Relaxed structures: TaMoS2Te2

Biaxial strain was applied to TaMoS2Te2 in the (0001) plane. Positive strain is tensile. The atoms and the rest of the lattice relaxed, so that the only stress is the imposed one.

TaMoS2Te2 (P3m1), relaxed in PBE+D3(BJ) (GPAW):
{"group": "P3m1", "cell": {"a": 3.39, "c": 12.722}, "sites": [["Mo", "1a", 0, 0, 0.2608], ["S", "1a", 0, 0, 0.8804], ["S", "1b", "1/3", "2/3", 0.3739], ["Ta", "1b", "1/3", "2/3", 0.7638], ["Te", "1a", 0, 0, 0.6089], ["Te", "1b", "1/3", "2/3", 0.1123]]}

TaMoS2Te2 (P3m1), +0.8% biaxial strain in the (0001) plane, relaxed in PBE+D3(BJ) (GPAW):
{"group": "P3m1", "cell": {"a": 3.417, "c": 12.689}, "sites": [["Mo", "1a", 0, 0, 0.2609], ["S", "1a", 0, 0, 0.8797], ["S", "1b", "1/3", "2/3", 0.3735], ["Ta", "1b", "1/3", "2/3", 0.7638], ["Te", "1a", 0, 0, 0.6093], ["Te", "1b", "1/3", "2/3", 0.1128]]}

TaMoS2Te2 (P3m1), +1.6% biaxial strain in the (0001) plane, relaxed in PBE+D3(BJ) (GPAW):
{"group": "P3m1", "cell": {"a": 3.445, "c": 12.659}, "sites": [["Mo", "1a", 0, 0, 0.261], ["S", "1a", 0, 0, 0.8791], ["S", "1b", "1/3", "2/3", 0.3731], ["Ta", "1b", "1/3", "2/3", 0.7638], ["Te", "1a", 0, 0, 0.6097], ["Te", "1b", "1/3", "2/3", 0.1133]]}

TaMoS2Te2 (P3m1), +2.4% biaxial strain in the (0001) plane, relaxed in PBE+D3(BJ) (GPAW):
{"group": "P3m1", "cell": {"a": 3.472, "c": 12.628}, "sites": [["Mo", "1a", 0, 0, 0.2611], ["S", "1a", 0, 0, 0.8784], ["S", "1b", "1/3", "2/3", 0.3728], ["Ta", "1b", "1/3", "2/3", 0.7638], ["Te", "1a", 0, 0, 0.6101], ["Te", "1b", "1/3", "2/3", 0.1138]]}

TaMoS2Te2 (P3m1), +2.4% biaxial strain in the (0001) plane, other dimensions held, relaxed in PBE+D3(BJ) (GPAW):
{"group": "P3m1", "cell": {"a": 3.472, "c": 12.722}, "sites": [["Mo", "1a", 0, 0, 0.2609], ["S", "1a", 0, 0, 0.8777], ["S", "1b", "1/3", "2/3", 0.3719], ["Ta", "1b", "1/3", "2/3", 0.7638], ["Te", "1a", 0, 0, 0.6111], ["Te", "1b", "1/3", "2/3", 0.1146]]}
